Computed properties of Mn6PtNi (P4/mmm)

The starting structure is that of Fe3Pt (Pm-3m), with half of the Pt replaced by Ni and Fe replaced by Mn in one ordered arrangement.

The geometry is from PBEsol (VASP, 500 eV cutoff) under symmetry constraints. Values from the machine-learned potential MACE-MPA-0 follow a separate relaxation.

Computing times, on virtual CPUs of a shared server
Method | k-points | One run
PBEsol (VASP) | 11×11×6 | 2.5 min on 16 CPUs
MACE-MPA-0 | n/a | under 1 s on 1 CPU
One run is the wall time to compute the 8-atom cell from scratch, at fixed geometry with those k-points, plus any analysis of its bands, orbitals and charges, which differs between methods.

The density of states is a broadened average over interpolated bands, and can be 20% or more from the value at the Fermi level itself. The formation energy's elemental references include antiferromagnetic fcc Mn. The spins were started parallel, and another order may lie lower.

data_Mn6PtNi
_symmetry_space_group_name_H-M 'P4/mmm'
_symmetry_Int_Tables_number 123
_cell_length_a 3.532
_cell_length_b 3.532
_cell_length_c 7.037
_cell_angle_alpha 90
_cell_angle_beta 90
_cell_angle_gamma 90
loop_
_atom_site_label
_atom_site_fract_x
_atom_site_fract_y
_atom_site_fract_z
Mn1 0.5 0.5 0
Mn2 0 0.5 0.2625
Mn3 0.5 0.5 0.5
Ni1 0 0 0.5
Pt1 0 0 0

At 0 K, MACE-MPA-0 finds no imaginary vibration in a supercell of 32 atoms.

Property | PBEsol | MACE-MPA-0
Formation energy (eV/atom) | −0.038 | −0.119
Spin moment per atom (μB) | 0.30 | n/a
Volume per atom (Å³) | 10.97 | 12.51
Bulk modulus (GPa) | n/a | 117
Density of states at E_F (states/eV per atom) | 1.26 | n/a

It has no band gap in PBEsol, and the states at the Fermi level are mainly Mn d.